Sc8Mg3ZnGa4 (Pm-3m)

Sc8Mg3ZnGa4 was derived from Sc2ZnGa (Fm-3m) by replacing 75% of the Zn by Mg in an ordered pattern.

Structure relaxed by r2SCAN in the program VASP. Relaxed separately: PBEsol (VASP) and the machine-learned potential PET-OMat-S.

Computing times, on virtual CPUs of a shared Intel Xeon server
Method | k-points | One run
r2SCAN (VASP) | 5×5×5 | 3.4 min on 4 CPUs
PBEsol (VASP) | 5×5×5 | 3.1 min on 1 CPU
r2SCAN-L (VASP) | 5×5×5 | 4.8 min on 2 CPUs
PET-OMat-S | n/a | under 1 s on 1 CPU
One run is the wall time to compute the 16-atom cell from scratch, at fixed geometry with those k-points, plus any analysis of its bands, orbitals and charges, which differs between methods.

The density of states is a broadened average over interpolated bands, and can be 20% or more from the value at the Fermi level itself.

The crystal is cubic (Pm-3m). Its primitive cell in extended XYZ format, in Å:
16
Lattice="-6.8161 0 0 0 0 -6.8161 0 -6.8161 0" pbc="T T T"
Sc -5.072 -5.152 -5.072
Sc -5.072 -1.664 -1.744
Sc -1.744 -1.664 -5.072
Sc -1.744 -5.152 -1.744
Sc -1.744 -1.664 -1.744
Sc -1.744 -5.152 -5.072
Sc -5.072 -5.152 -1.744
Sc -5.072 -1.664 -5.072
Mg 0 0 0
Mg 0 -3.408 -3.408
Mg -3.408 -3.408 0
Zn -3.408 0 -3.408
Ga -3.408 -3.408 -3.408
Ga -3.408 0 0
Ga 0 0 -3.408
Ga 0 -3.408 0

Method | Formation energy (eV/atom) | Volume per atom (Å³) | Bulk modulus (GPa) | Density of states within 0.4 eV of E_F (states/eV per atom)
r2SCAN | −0.433 | 19.79 | n/a | 0.63
PBEsol | −0.413 | 19.25 | n/a | 0.68
PET-OMat-S | −0.386 | 20.02 | 65 | n/a

It has no band gap in r2SCAN, and the states at the Fermi level are mainly Sc d.

At 0 K, PET-OMat-S finds no imaginary vibration at the zone centre.